Relaxed structures: CsH2AsO4

A uniaxial stress strained CsH2AsO4 along [100]. Positive strain is tensile. Indices refer to the conventional cell of the ordered crystal (P21/m). The atoms and the rest of the lattice relaxed, so that the only stress is the imposed one.

CsH2AsO4 (P21/m), -0.5% uniaxial strain along [100], relaxed in PBE (VASP):
{"group": "P2_1/m", "cell": {"a": 5.165, "b": 6.644, "c": 8.186, "beta": 107.36}, "sites": [["As", "2e", 0.2996, 0.75, 0.7658], ["Cs", "2e", 0.2185, 0.75, 0.2645], ["H", "2b", 0.5, 0, 0], ["H", "2e", 0.1742, 0.25, 0.3574], ["O", "2e", 0.0087, 0.25, 0.4007], ["O", "2e", 0.4614, 0.25, 0.3357], ["O", "4f", 0.2944, 0.5359, 0.8852]]}

CsH2AsO4 (P21/m), +0.5% uniaxial strain along [100], relaxed in PBE (VASP):
{"group": "P2_1/m", "cell": {"a": 5.217, "b": 6.638, "c": 8.164, "beta": 107.43}, "sites": [["As", "2e", 0.2992, 0.75, 0.766], ["Cs", "2e", 0.216, 0.75, 0.2635], ["H", "2b", 0.5, 0, 0], ["H", "2e", 0.1717, 0.25, 0.3557], ["O", "2e", 0.009, 0.25, 0.3996], ["O", "2e", 0.4648, 0.25, 0.3364], ["O", "4f", 0.2947, 0.5359, 0.886]]}

CsH2AsO4 (P21/m), +1% uniaxial strain along [100], relaxed in PBE (VASP):
{"group": "P2_1/m", "cell": {"a": 5.243, "b": 6.636, "c": 8.153, "beta": 107.38}, "sites": [["As", "2e", 0.2996, 0.75, 0.7662], ["Cs", "2e", 0.2143, 0.75, 0.2631], ["H", "2b", 0.5, 0, 0], ["H", "2e", 0.1697, 0.25, 0.3548], ["O", "2e", 0.0082, 0.25, 0.3988], ["O", "2e", 0.4658, 0.25, 0.3365], ["O", "4f", 0.2951, 0.5359, 0.8865]]}

CsH2AsO4 (P21/m), +1% uniaxial strain along [100], other dimensions held, relaxed in PBE (VASP):
{"group": "P2_1/m", "cell": {"a": 5.243, "b": 6.639, "c": 8.183, "beta": 107.49}, "sites": [["As", "2e", 0.2998, 0.75, 0.7663], ["Cs", "2e", 0.2148, 0.75, 0.2636], ["H", "2b", 0.5, 0, 0], ["H", "2e", 0.1697, 0.25, 0.3545], ["O", "2e", 0.0084, 0.25, 0.3984], ["O", "2e", 0.4658, 0.25, 0.3361], ["O", "4f", 0.2955, 0.5359, 0.8862]]}
